Relaxed structures: InSi26C27

A second In atom was put on Si sites at different distances from the first, in In-doped SiC. All runs used one cell of 54 atoms, in which the atoms and the lattice relaxed.

InSi26C27 (F-43m), spin-polarized, relaxed in PBEsol:
{"group": "F-43m", "cell": {"a": 13.148}, "sites": [["C", "4a", 0, 0, 0], ["C", "16e", 0.157, 0.157, 0.657], ["C", "16e", 0.1667, 0.1667, 0.3333], ["C", "24f", 0, 0, 0.3334], ["C", "48h", 0.0001, 0.1667, 0.8333], ["In", "4d", 0.25, 0.25, 0.75], ["Si", "16e", 0.0833, 0.0833, 0.4167], ["Si", "16e", 0.0833, 0.0833, 0.0833], ["Si", "24g", 0.0832, 0.25, 0.25], ["Si", "48h", 0.0821, 0.0821, 0.7496]]}

In2Si25C27 (Imm2), close pair, relaxed in PBEsol:
{"group": "Imm2", "cell": {"a": 9.297, "b": 9.379, "c": 13.264}, "sites": [["C", "2b", 0, 0.5, 0.0241], ["C", "2b", 0, 0.5, 0.3333], ["C", "2b", 0, 0.5, 0.6666], ["C", "4c", 0.1491, 0, 0.511], ["C", "4c", 0.1664, 0, 0.8334], ["C", "4c", 0.1669, 0, 0.167], ["C", "4d", 0, 0.166, 0.6661], ["C", "4d", 0, 0.1666, 0.3334], ["C", "4d", 0, 0.1667, 0.0001], ["C", "8e", 0.1661, 0.3141, 0.8239], ["C", "8e", 0.1671, 0.3333, 0.4997], ["C", "8e", 0.1672, 0.3328, 0.1673], ["In", "4c", 0.1656, 0.5, 0.9139], ["Si", "2a", 0, 0, 0.0832], ["Si", "2a", 0, 0, 0.4156], ["Si", "2a", 0, 0, 0.7497], ["Si", "4c", 0.1668, 0.5, 0.5831], ["Si", "4c", 0.1671, 0.5, 0.2499], ["Si", "4d", 0, 0.329, 0.0876], ["Si", "4d", 0, 0.3293, 0.7468], ["Si", "4d", 0, 0.3332, 0.4166], ["Si", "8e", 0.1658, 0.1687, 0.5847], ["Si", "8e", 0.1662, 0.1641, 0.9153], ["Si", "8e", 0.1669, 0.1682, 0.2489]]}

In2Si25C27 (Imm2), middle pair, spin-polarized, relaxed in PBEsol:
{"group": "Imm2", "cell": {"a": 9.348, "b": 9.352, "c": 13.227}, "sites": [["C", "2a", 0, 0, 0.0002], ["C", "2a", 0, 0, 0.3334], ["C", "2a", 0, 0, 0.6665], ["C", "4c", 0.1666, 0.5, 0.1668], ["C", "4c", 0.1856, 0.5, 0.5097], ["C", "4c", 0.186, 0.5, 0.8431], ["C", "4d", 0, 0.3141, 0.3237], ["C", "4d", 0, 0.3145, 0.6571], ["C", "4d", 0, 0.3334, 0.9999], ["C", "8e", 0.1665, 0.1668, 0.5], ["C", "8e", 0.1667, 0.1667, 0.8333], ["C", "8e", 0.1668, 0.1665, 0.1667], ["In", "2b", 0, 0.5, 0.4166], ["In", "2b", 0, 0.5, 0.75], ["Si", "2b", 0, 0.5, 0.0833], ["Si", "4c", 0.1644, 0, 0.9173], ["Si", "4c", 0.1644, 0, 0.2504], ["Si", "4c", 0.1666, 0, 0.5833], ["Si", "4d", 0, 0.1644, 0.7493], ["Si", "4d", 0, 0.1644, 0.4161], ["Si", "4d", 0, 0.1667, 0.0833], ["Si", "8e", 0.1674, 0.3315, 0.2489], ["Si", "8e", 0.1685, 0.3326, 0.9178], ["Si", "8e", 0.1689, 0.331, 0.5833]]}

In2Si25C27 (R3m), far pair, relaxed in PBEsol:
{"group": "R3m", "cell": {"a": 9.353, "c": 22.901}, "sites": [["C", "3a", 0, 0, 0.3333], ["C", "3a", 0, 0, 0.6573], ["C", "3a", 0, 0, 0.99], ["C", "9b", 0.111, 0.222, 0.2221], ["C", "9b", 0.111, 0.222, 0.5556], ["C", "9b", 0.1111, 0.2222, 0.8888], ["C", "9b", 0.2093, 0.4186, 0.7808], ["C", "9b", 0.2095, 0.4189, 0.4478], ["C", "9b", 0.2221, 0.4443, 0.1112], ["C", "18c", 0.0001, 0.3334, 0.6667], ["In", "3a", 0, 0, 0.0833], ["In", "3a", 0, 0, 0.7505], ["Si", "3a", 0, 0, 0.4167], ["Si", "9b", 0.1102, 0.5551, 0.3048], ["Si", "9b", 0.1102, 0.5551, 0.6379], ["Si", "9b", 0.1111, 0.5555, 0.9722], ["Si", "9b", 0.221, 0.442, 0.8615], ["Si", "9b", 0.2211, 0.4423, 0.5285], ["Si", "9b", 0.2221, 0.4443, 0.1945], ["Si", "18c", 0.0001, 0.3314, 0.417]]}
